Relaxed structures: InGa3Se4

In InGa3Se4, one In atom in 6 (site 2 of 2) was replaced by Cd or Sn. All runs used one cell of 48 atoms, in which the atoms and the lattice relaxed.

Cd substituting for In (site 2 of 2) in InGa3Se4 (P3m1), 1 in 6, relaxed in PBE+D3(BJ) (GPAW):
{"group": "P31m", "cell": {"a": 6.66, "c": 31.688}, "sites": [["Cd", "1a", 0, 0, 0.2868], ["Ga", "1a", 0, 0, 0.2063], ["Ga", "1a", 0, 0, 0.7143], ["Ga", "1a", 0, 0, 0.7918], ["Ga", "2b", "1/3", "2/3", 0.2046], ["Ga", "2b", "1/3", "2/3", 0.7143], ["Ga", "2b", "1/3", "2/3", 0.7918], ["Ga", "3c", 0, 0.6664, 0.0386], ["Ga", "3c", 0, 0.6664, 0.9611], ["Ga", "3c", 0, 0.6665, 0.4563], ["In", "2b", "1/3", "2/3", 0.2875], ["In", "3c", 0, 0.6665, 0.5387], ["Se", "1a", 0, 0, 0.0745], ["Se", "1a", 0, 0, 0.4202], ["Se", "1a", 0, 0, 0.5825], ["Se", "1a", 0, 0, 0.9248], ["Se", "2b", "1/3", "2/3", 0.0747], ["Se", "2b", "1/3", "2/3", 0.4201], ["Se", "2b", "1/3", "2/3", 0.5826], ["Se", "2b", "1/3", "2/3", 0.9247], ["Se", "3c", 0, 0.3333, 0.8282], ["Se", "3c", 0, 0.3333, 0.6781], ["Se", "3c", 0, 0.3343, 0.1682], ["Se", "3c", 0, 0.3359, 0.3302]]}

Sn substituting for In (site 2 of 2) in InGa3Se4 (P3m1), 1 in 6, spin-polarized, relaxed in PBE+D3(BJ) (GPAW):
{"group": "P31m", "cell": {"a": 6.657, "c": 32.139}, "sites": [["Ga", "1a", 0, 0, 0.1993], ["Ga", "1a", 0, 0, 0.7155], ["Ga", "1a", 0, 0, 0.7919], ["Ga", "2b", "1/3", "2/3", 0.2031], ["Ga", "2b", "1/3", "2/3", 0.7155], ["Ga", "2b", "1/3", "2/3", 0.7919], ["Ga", "3c", 0, 0.6666, 0.4595], ["Ga", "3c", 0, 0.6666, 0.0363], ["Ga", "3c", 0, 0.6668, 0.9599], ["In", "2b", "1/3", "2/3", 0.2851], ["In", "3c", 0, 0.6667, 0.5409], ["Se", "1a", 0, 0, 0.0723], ["Se", "1a", 0, 0, 0.4234], ["Se", "1a", 0, 0, 0.584], ["Se", "1a", 0, 0, 0.9241], ["Se", "2b", "1/3", "2/3", 0.0723], ["Se", "2b", "1/3", "2/3", 0.4233], ["Se", "2b", "1/3", "2/3", 0.5839], ["Se", "2b", "1/3", "2/3", 0.9242], ["Se", "3c", 0, 0.3333, 0.6796], ["Se", "3c", 0, 0.3333, 0.8278], ["Se", "3c", 0, 0.339, 0.3308], ["Se", "3c", 0, 0.346, 0.1663], ["Sn", "1a", 0, 0, 0.2873]]}
